Crystal record: Pb2Sn2Se3Te3 (Cm)

Pb2Sn2Se3Te3 was modelled from Pb2Si2Se3Te3 (Cm; itself made from Sb2Te3 by substitution) by replacing Si by Sn.

Structure relaxed by rVV10 in our DFT code. Also run on that structure: r2SCAN+rVV10 (our DFT code).

Computing times, on virtual CPUs of a shared Intel Xeon (Granite Rapids) server
Method | k-points | One run
rVV10 (our DFT code) | 8×4×8 | 2.7 min on 6 CPUs
r2SCAN+rVV10 (our DFT code) | 8×4×8 | 3.6 min on 2 CPUs
One run is the wall time to compute the 10-atom cell from scratch, at fixed geometry with those k-points, plus any analysis of its bands, orbitals and charges, which differs between methods.

The cell's proportions changed by 28% as it relaxed. The density of states is a broadened average over interpolated bands, and can be 20% or more from the value at the Fermi level itself. The geometry comes from the rVV10 functional, which tends to make lattice constants too large, by up to about 3%.

Formation energy (eV/atom): rVV10 gives −0.258
Volume per atom (Å³): rVV10 gives 31.45
Density of states at E_F (states/eV per atom): rVV10 gives 0.46, r2SCAN+rVV10 gives 0.34

It has no band gap in rVV10, and the states at the Fermi level are mainly Te p and Se p. Local-orbital LDA in the program CP2K disagrees on the volume per atom, giving 28.00 Å³.

The crystal is monoclinic (Cm). Its primitive cell in extended XYZ format, in Å:
10
Lattice="0 4.2501 0 -1.1093 0 7.5293 9.9018 -2.125 -0.5004" pbc="T T T"
Sn 6.973 0 5.715
Sn 1.524 0 5.082
Se 3.189 0 2.907
Se 8.622 2.125 6.941
Se 2.638 2.125 6.596
Te 5.959 0 0.323
Te 5.56 2.125 4.181
Te -0.427 2.125 4
Pb 7.644 2.125 1.801
Pb 1.725 2.125 1.364